Relaxed structures: Ce

One point defect at a time was put into pure Ce: Ce vacancy; C interstitial. The perfect cell has 27 atoms. Its lattice was held, and the atoms relaxed.

A neutral Ce vacancy in Ce (Fm-3m), 27-atom cell, relaxed in PBEsol (VASP):
{"group": "Fm-3m", "cell": {"a": 13.714}, "sites": [["Ce", "24e", 0, 0, 0.3316], ["Ce", "32f", 0.1664, 0.1664, 0.3336], ["Ce", "48h", 0, 0.1619, 0.1619]]}

A neutral C interstitial in Ce (Fm-3m), 27-atom cell, relaxed in PBEsol (VASP):
{"group": "Fm-3m", "cell": {"a": 13.714}, "sites": [["C", "4b", 0, 0, 0.5], ["Ce", "4a", 0, 0, 0], ["Ce", "24e", 0, 0, 0.3281], ["Ce", "32f", 0.1676, 0.1676, 0.3324], ["Ce", "48h", 0, 0.1662, 0.1662]]}
